Relaxed structures: NiZn

In NiZn, every Ni atom was replaced by Pd or Pt. Each began in the structure of NiZn, and the atoms and the lattice relaxed within its symmetry.

PdZn (P4/mmm), held on the lattice of NiZn, relaxed in PBEsol (VASP):
{"group": "P4/mmm", "cell": {"a": 2.669, "c": 3.228}, "sites": [["Pd", "1a", 0, 0, 0], ["Zn", "1d", 0.5, 0.5, 0.5]]}

PdZn (P4/mmm), held on the lattice of NiZn, relaxed in PBE (GPAW):
{"group": "P4/mmm", "cell": {"a": 2.71, "c": 3.281}, "sites": [["Pd", "1a", 0, 0, 0], ["Zn", "1d", 0.5, 0.5, 0.5]]}
